Relaxed structures: Sb3AsS6

One point defect at a time was put into a sheet of Sb3AsS6: S vacancy (site 5 of 6); As-on-Sb antisite (3-fold site); As vacancy. The perfect cell has 40 atoms. Its lattice was held, and the atoms relaxed.

A neutral S vacancy (site 5 of 6) in a sheet of Sb3AsS6, 40-atom cell, relaxed in PBEsol:
39
Lattice="7.4729 -9.9421 0 7.4729 9.9421 0 0 0 17.8977" pbc="T T F"
S 5.527 -4.381 6.323
S 9.344 -4.427 6.323
S 9.343 5.376 6.347
S 5.687 5.561 6.324
Sb 7.443 -2.812 7.222
Sb 11.243 -2.811 7.223
S 7.472 -7.072 7.314
Sb 3.657 -2.935 7.341
S 7.453 2.796 7.346
S 11.234 2.795 7.346
S 3.744 2.871 7.315
Sb 7.558 7.007 7.34
As 9.342 -5.807 8.234
As 5.631 -5.89 8.279
As 9.345 4.019 8.311
As 5.582 4.054 8.28
S 5.568 -1.162 8.535
S 13.119 -1.161 8.535
S 9.344 -1.121 8.512
S 7.464 -4.041 9.327
S 11.224 -4.04 9.328
S 3.701 -4.145 9.437
S 7.515 5.8 9.437
Sb 7.588 -8.942 9.507
Sb 3.627 1.001 9.507
Sb 7.452 1.043 9.472
Sb 11.235 1.041 9.473
S 5.68 -7.544 10.448
S 5.534 2.397 10.45
Sb 1.871 -2.147 10.483
S 9.343 2.372 10.533
S 1.871 2.421 10.605
Sb 9.342 -2.19 10.721
Sb 5.585 -2.173 10.767
Sb 13.102 -2.176 10.765
S 3.723 -0.605 11.573
S 7.467 -0.642 11.624
S 11.22 -0.644 11.624
S 7.491 9.336 11.572

A neutral As-on-Sb antisite (3-fold site) in a sheet of Sb3AsS6, 40-atom cell, relaxed in PBEsol:
40
Lattice="7.4729 -9.9421 0 7.4729 9.9421 0 0 0 17.8977" pbc="T T F"
S 5.605 -4.486 6.339
S 9.341 -4.466 6.34
S 9.341 5.426 6.328
S 5.604 5.456 6.339
Sb 3.72 -2.857 7.218
Sb 7.467 -2.838 7.231
Sb 11.215 -2.838 7.231
Sb 7.49 7.086 7.218
S 7.497 -7.119 7.374
S 3.712 2.823 7.374
S 7.47 2.805 7.37
S 11.212 2.805 7.37
As 9.341 -5.854 8.267
As 5.542 -5.814 8.292
As 5.667 4.128 8.292
As 9.341 4.067 8.263
S 1.868 -1.134 8.511
S 5.572 -1.148 8.505
S 9.341 -1.146 8.527
S 13.11 -1.148 8.505
S 3.73 -4.095 9.316
S 7.479 5.848 9.316
S 7.452 -4.041 9.35
S 11.23 -4.041 9.35
Sb 7.479 -8.805 9.494
Sb 3.731 1.137 9.494
Sb 7.463 1.044 9.56
Sb 11.219 1.044 9.56
As 1.868 -1.981 10.635
S 5.603 2.405 10.61
S 9.341 2.375 10.601
S 13.079 2.405 10.61
S 1.868 2.456 10.577
Sb 5.543 -2.254 10.692
Sb 13.139 -2.254 10.692
Sb 9.341 -2.213 10.74
S 3.591 -0.726 11.583
S 7.43 -0.698 11.624
S 11.253 -0.698 11.624
S 7.619 9.216 11.583

A neutral As vacancy in a sheet of Sb3AsS6, 40-atom cell, spin-polarized, relaxed in PBEsol:
39
Lattice="7.4729 -9.9421 0 7.4729 9.9421 0 0 0 17.8977" pbc="T T F"
S 5.561 -4.614 6.345
S 5.649 5.328 6.345
S 9.341 -4.494 6.358
S 9.341 5.565 6.388
Sb 7.414 -2.969 7.15
Sb 11.268 -2.969 7.15
Sb 3.686 -2.928 7.2
Sb 7.523 7.014 7.2
S 6.966 2.413 7.32
S 11.716 2.413 7.32
S 7.613 -7.123 7.399
S 3.596 2.819 7.399
As 5.683 -6.076 8.296
As 5.526 3.866 8.296
As 9.341 -5.918 8.421
S 1.868 -1.111 8.513
S 9.341 -0.794 8.491
S 5.757 -0.89 8.587
S 12.925 -0.89 8.587
S 3.83 -3.891 9.439
S 7.485 -3.897 9.368
S 11.197 -3.897 9.368
S 7.379 6.051 9.439
Sb 7.458 1.1 9.467
Sb 11.224 1.1 9.467
Sb 7.481 -8.989 9.608
Sb 3.729 0.953 9.608
S 9.341 2.499 10.281
S 5.629 2.345 10.622
S 13.053 2.345 10.622
S 1.868 2.421 10.602
Sb 1.868 -2.327 10.666
Sb 5.609 -2.199 10.672
Sb 13.073 -2.199 10.672
Sb 9.341 -1.998 10.667
S 7.511 -0.45 11.537
S 11.171 -0.45 11.537
S 3.714 -0.664 11.615
S 7.495 9.278 11.615
